Relaxed structures: WTe2

Biaxial strain was applied to WTe2 in the (001) plane. Positive strain is tensile. The atoms and the rest of the lattice relaxed, so that the only stress is the imposed one.

WTe2 (Pmn21), -1.2% biaxial strain in the (001) plane, relaxed in r2SCAN+D3(BJ) (VASP):
{"group": "Pmn2_1", "cell": {"a": 3.46, "b": 6.197, "c": 14.401}, "sites": [["Te", "2a", 0, 0.1781, 0.4051], ["Te", "2a", 0, 0.3281, 0.8622], ["Te", "2a", 0, 0.6759, 0.11], ["Te", "2a", 0, 0.8303, 0.6529], ["W", "2a", 0, 0.0708, 0.0151], ["W", "2a", 0, 0.573, 0.5]]}

WTe2 (Pmn21), -1.2% biaxial strain in the (001) plane, relaxed in rev-vdW-DF2 (VASP):
{"group": "Pmn2_1", "cell": {"a": 3.461, "b": 6.21, "c": 14.392}, "sites": [["Te", "2a", 0, 0.1784, 0.4042], ["Te", "2a", 0, 0.3273, 0.8602], ["Te", "2a", 0, 0.6763, 0.1109], ["Te", "2a", 0, 0.8294, 0.6549], ["W", "2a", 0, 0.0716, 0.0152], ["W", "2a", 0, 0.5736, 0.4999]]}

WTe2 (Pmn21), -2.4% biaxial strain in the (001) plane, relaxed in r2SCAN+D3(BJ) (VASP):
{"group": "Pmn2_1", "cell": {"a": 3.418, "b": 6.122, "c": 14.529}, "sites": [["Te", "2a", 0, 0.1792, 0.4045], ["Te", "2a", 0, 0.3276, 0.8624], ["Te", "2a", 0, 0.676, 0.1106], ["Te", "2a", 0, 0.8307, 0.6527], ["W", "2a", 0, 0.0699, 0.0149], ["W", "2a", 0, 0.5731, 0.5002]]}

WTe2 (Pmn21), -2.4% biaxial strain in the (001) plane, relaxed in rev-vdW-DF2 (VASP):
{"group": "Pmn2_1", "cell": {"a": 3.419, "b": 6.135, "c": 14.538}, "sites": [["Te", "2a", 0, 0.1796, 0.4036], ["Te", "2a", 0, 0.3268, 0.8606], ["Te", "2a", 0, 0.6765, 0.1115], ["Te", "2a", 0, 0.8298, 0.6545], ["W", "2a", 0, 0.0705, 0.015], ["W", "2a", 0, 0.5736, 0.5001]]}

WTe2 (Pmn21), -3.6% biaxial strain in the (001) plane, relaxed in r2SCAN+D3(BJ) (VASP):
{"group": "Pmn2_1", "cell": {"a": 3.376, "b": 6.047, "c": 14.649}, "sites": [["Te", "2a", 0, 0.1787, 0.4037], ["Te", "2a", 0, 0.3286, 0.8625], ["Te", "2a", 0, 0.6776, 0.1114], ["Te", "2a", 0, 0.8296, 0.6526], ["W", "2a", 0, 0.0703, 0.0146], ["W", "2a", 0, 0.5714, 0.5005]]}

WTe2 (Pmn21), -3.6% biaxial strain in the (001) plane, relaxed in rev-vdW-DF2 (VASP):
{"group": "Pmn2_1", "cell": {"a": 3.377, "b": 6.059, "c": 14.665}, "sites": [["Te", "2a", 0, 0.179, 0.4028], ["Te", "2a", 0, 0.3275, 0.8609], ["Te", "2a", 0, 0.6778, 0.1123], ["Te", "2a", 0, 0.8287, 0.6542], ["W", "2a", 0, 0.0707, 0.0148], ["W", "2a", 0, 0.5719, 0.5003]]}

WTe2 (Pmn21), -3.6% biaxial strain in the (001) plane, other dimensions held, relaxed in r2SCAN+D3(BJ) (VASP):
{"group": "Pmn2_1", "cell": {"a": 3.376, "b": 6.047, "c": 14.237}, "sites": [["Te", "2a", 0, 0.1805, 0.4015], ["Te", "2a", 0, 0.3265, 0.8587], ["Te", "2a", 0, 0.6754, 0.1136], ["Te", "2a", 0, 0.8313, 0.6564], ["W", "2a", 0, 0.0684, 0.0149], ["W", "2a", 0, 0.5734, 0.5002]]}

WTe2 (Pmn21), -3.6% biaxial strain in the (001) plane, other dimensions held, relaxed in rev-vdW-DF2 (VASP):
{"group": "Pmn2_1", "cell": {"a": 3.377, "b": 6.059, "c": 14.193}, "sites": [["Te", "2a", 0, 0.1801, 0.4002], ["Te", "2a", 0, 0.326, 0.8563], ["Te", "2a", 0, 0.6762, 0.1149], ["Te", "2a", 0, 0.8298, 0.6588], ["W", "2a", 0, 0.0694, 0.0151], ["W", "2a", 0, 0.5732, 0.5]]}
